Relaxed structures: NdPt2

In NdPt2, one Nd atom in 8 was replaced by Y or La. All runs used one cell of 24 atoms, in which the atoms and the lattice relaxed.

Y substituting for Nd in NdPt2 (Fd-3m), 1 in 8, spin-polarized, relaxed in PBEsol (VASP):
{"group": "P-43m", "cell": {"a": 7.649}, "sites": [["Nd", "3c", 0, 0.5, 0.5], ["Nd", "4e", 0.2518, 0.2518, 0.7482], ["Pt", "4e", 0.3748, 0.3748, 0.3748], ["Pt", "12i", 0.1241, 0.1241, 0.3732], ["Y", "1a", 0, 0, 0]]}
